Relaxed structures: Mo6Ag

Films of Mo6Ag were cut with (001), (010) or (100) faces. Each has the bulk's composition, and bare surfaces. Indices refer to the conventional cell of the ordered crystal (Fmmm). On the cubic axes of the simpler crystal in which Mo and Ag aren't told apart, (001) is of the type {110}, (010) is of the type {110} and (100) is of the type {100}. The in-plane lattice was held at the bulk's, and all atoms relaxed.

Mo6Ag (Fmmm), relaxed in PBEsol:
{"group": "Fmmm", "cell": {"a": 3.139, "b": 4.38, "c": 31.589}, "sites": [["Ag", "4a", 0, 0, 0], ["Mo", "8i", 0, 0, 0.1444], ["Mo", "8i", 0, 0, 0.2853], ["Mo", "8i", 0, 0, 0.4247]]}

The (001) surface of Mo6Ag (Fmmm), 15.8 Å film, relaxed in r2SCAN:
7
Lattice="2.7134 -0.0016 0 -0.8738 2.5688 0 0 0 26.5664" pbc="T T F"
Mo 0 0 6.55
Mo 0.92 1.284 8.687
Mo 0 0 10.887
Ag 0.92 1.284 13.283
Mo 0 0 15.679
Mo 0.92 1.284 17.88
Mo 0 0 20.016

The (001) surface of Mo6Ag (Fmmm), 15.8 Å film, relaxed in PBEsol:
7
Lattice="2.6942 0 0 -0.8661 2.5512 0 0 0 26.5664" pbc="T T F"
Mo 0 0 6.607
Mo 0.914 1.276 8.728
Mo 0 0 10.917
Ag 0.914 1.276 13.283
Mo 0 0 15.649
Mo 0.914 1.276 17.838
Mo 0 0 19.96

The (010) surface of Mo6Ag (Fmmm), 10.9 Å film, relaxed in r2SCAN:
35
Lattice="15.9925 0.0019 0 -0.3122 3.1429 0 0 0 21.7599" pbc="T T F"
Ag -0.156 1.571 6.311
Mo 6.805 0.676 6.531
Mo 11.236 1.116 6.523
Mo 4.444 2.028 6.523
Mo 8.875 2.469 6.531
Mo 2.502 0.249 6.648
Mo 13.178 2.896 6.648
Ag 0 0 8.643
Mo 9.026 0.897 8.649
Mo 13.44 1.335 8.616
Mo 2.24 1.809 8.616
Mo 6.654 2.248 8.649
Mo 4.617 0.459 8.655
Mo 11.063 2.686 8.655
Mo 2.453 0.244 10.88
Mo 6.821 0.678 10.88
Mo 11.256 1.118 10.88
Ag -0.156 1.571 10.88
Mo 4.424 2.026 10.88
Mo 8.859 2.467 10.88
Mo 13.227 2.901 10.88
Ag 0 0 13.117
Mo 4.617 0.459 13.105
Mo 9.026 0.897 13.111
Mo 13.44 1.335 13.144
Mo 2.24 1.809 13.144
Mo 6.654 2.248 13.111
Mo 11.063 2.686 13.105
Mo 2.502 0.249 15.112
Mo 13.178 2.896 15.112
Mo 6.805 0.676 15.229
Mo 11.236 1.116 15.237
Mo 4.444 2.028 15.237
Mo 8.875 2.469 15.229
Ag -0.156 1.571 15.449

The (010) surface of Mo6Ag (Fmmm), 10.9 Å film, relaxed in PBEsol:
35
Lattice="15.8721 -0.0001 0 -0.3103 3.1231 0 0 0 21.7599" pbc="T T F"
Ag -0.155 1.562 6.356
Mo 6.753 0.671 6.554
Mo 11.154 1.108 6.56
Mo 4.407 2.015 6.56
Mo 8.809 2.452 6.554
Mo 2.459 0.244 6.688
Mo 13.103 2.879 6.688
Mo 13.356 1.327 8.646
Mo 2.206 1.796 8.646
Ag 0 0 8.663
Mo 4.579 0.455 8.672
Mo 8.956 0.89 8.666
Mo 6.606 2.233 8.666
Mo 10.983 2.668 8.672
Mo 2.425 0.241 10.88
Mo 6.767 0.672 10.88
Mo 11.165 1.109 10.88
Ag -0.155 1.562 10.88
Mo 4.397 2.014 10.88
Mo 8.795 2.451 10.88
Mo 13.137 2.882 10.88
Ag 0 0 13.097
Mo 4.579 0.455 13.088
Mo 8.956 0.89 13.094
Mo 13.356 1.327 13.114
Mo 2.206 1.796 13.114
Mo 6.606 2.233 13.094
Mo 10.983 2.668 13.088
Mo 2.459 0.244 15.072
Mo 13.103 2.879 15.072
Mo 6.753 0.671 15.206
Mo 11.154 1.108 15.2
Mo 4.407 2.015 15.2
Mo 8.809 2.452 15.206
Ag -0.155 1.562 15.404

The (100) surface of Mo6Ag (Fmmm), 7.8 Å film, relaxed in r2SCAN:
35
Lattice="4.413 0 0 -2.2065 15.9143 0 0 0 19.2771" pbc="T T F"
Ag 2.206 0 6.309
Mo 0 2.637 6.645
Mo 2.206 4.32 6.641
Mo 0 7.109 6.588
Mo 2.206 8.805 6.588
Mo 0 11.594 6.641
Mo 2.206 13.277 6.645
Ag 0 0 7.937
Mo 2.206 2.316 8.037
Mo 0 4.641 8.042
Mo 2.206 11.273 8.042
Mo 0 13.599 8.037
Mo 2.206 6.825 8.06
Mo 0 9.089 8.06
Ag 2.206 0 9.639
Mo 0 2.461 9.639
Mo 2.206 4.56 9.639
Mo 0 6.867 9.639
Mo 2.206 9.047 9.639
Mo 0 11.354 9.639
Mo 2.206 13.453 9.639
Mo 2.206 2.316 11.24
Mo 0 4.641 11.235
Mo 2.206 6.825 11.217
Mo 0 9.089 11.217
Mo 2.206 11.273 11.235
Mo 0 13.599 11.24
Ag 0 0 11.34
Mo 0 2.637 12.633
Mo 2.206 4.32 12.636
Mo 0 11.594 12.636
Mo 2.206 13.277 12.633
Mo 0 7.109 12.689
Mo 2.206 8.805 12.689
Ag 2.206 0 12.968

The (100) surface of Mo6Ag (Fmmm), 7.8 Å film, relaxed in PBEsol:
35
Lattice="4.38 0 0 -2.19 15.7943 0 0 0 19.2771" pbc="T T F"
Ag 2.19 0 6.329
Mo 0 7.043 6.606
Mo 2.19 8.751 6.606
Mo 0 2.599 6.665
Mo 2.19 4.295 6.664
Mo 0 11.499 6.664
Mo 2.19 13.196 6.665
Ag 0 0 7.951
Mo 2.19 2.274 8.042
Mo 0 13.52 8.042
Mo 0 4.611 8.052
Mo 2.19 6.767 8.07
Mo 0 9.027 8.07
Mo 2.19 11.183 8.052
Ag 2.19 0 9.639
Mo 0 2.43 9.639
Mo 2.19 4.513 9.639
Mo 0 6.813 9.639
Mo 2.19 8.981 9.639
Mo 0 11.282 9.639
Mo 2.19 13.365 9.639
Mo 2.19 2.274 11.235
Mo 0 4.611 11.225
Mo 2.19 6.767 11.207
Mo 0 9.027 11.207
Mo 2.19 11.183 11.225
Mo 0 13.52 11.235
Ag 0 0 11.326
Mo 0 2.599 12.612
Mo 2.19 4.295 12.613
Mo 0 11.499 12.613
Mo 2.19 13.196 12.612
Mo 0 7.043 12.671
Mo 2.19 8.751 12.671
Ag 2.19 0 12.949
